Tetragonal WMoRhAl5 from first principles

WMoRhAl5 was modelled from WMoCuAl5 (P4/mmm; itself made from Mo2CuAl5 by substitution) by replacing Cu by Rh.

We optimised the atoms and lattice with plane-wave PBEsol in our DFT code, keeping the symmetry. For comparison we relaxed it with the machine-learned potential PET-OMat-S and PBE (VASP).

Computing times, on virtual CPUs of a shared Intel Xeon (Granite Rapids) server
Method | k-points | One run
PBEsol (our DFT code) | 10×10×5 | 45 s on 1 CPU
PBE (VASP) | 10×10×5 | not given
r2SCAN (our DFT code) | 10×10×5 | 34 s on 1 CPU
PET-OMat-S | n/a | under 1 s on 1 CPU
One run is the wall time to compute the 8-atom cell from scratch, at fixed geometry with those k-points, plus any analysis of its bands, orbitals and charges, which differs between methods.

The resistivity is only the part that phonons cause in a perfect, ordered crystal, by the Boltzmann equation with harmonic phonons and no thermal expansion. In tests, half of 39 compounds measured 1.2 to 2 times PBEsol's, in part from their defects. A third measured more, carbides often several times as much, and a few somewhat less. Spin-orbit coupling is left out, and can matter with W: in tests with Ta, W, Re, Ir and Pt, leaving it out put the resistivity 4 to 36% low. With a mean free path under about 3 nm a real metal's resistivity begins to saturate. That is left out, and may be why PBEsol puts titanium's and vanadium's about 25% high. The mean over directions is the inverse of the mean conductivity, and is near a polycrystal's value.

The crystal is tetragonal, P4/mmm (No. 123), with a = 3.815 Å, c = 8.090 Å. Its sites are Al 4i (0, 1/2, 0.260), 1c (1/2, 1/2, 0); Rh 1b (0, 0, 1/2); Mo 1d (1/2, 1/2, 1/2); W 1a (0, 0, 0).

At 0 K, PBEsol finds no imaginary vibration in a supercell of 144 atoms.

Formation energy (eV/atom): PBEsol gives −0.162, PET-OMat-S gives −0.179, PBE gives −0.170
Volume per atom (Å³): PBEsol gives 14.72, PET-OMat-S gives 15.11, PBE gives 15.10
Resistivity from phonons at 300 K (mean over directions), in μΩ cm: PBEsol gives 63.0
Bulk modulus (GPa): PBEsol gives 167, PET-OMat-S gives 155

It has no band gap in PBEsol, and the states at the Fermi level are mainly Mo d and Rh d.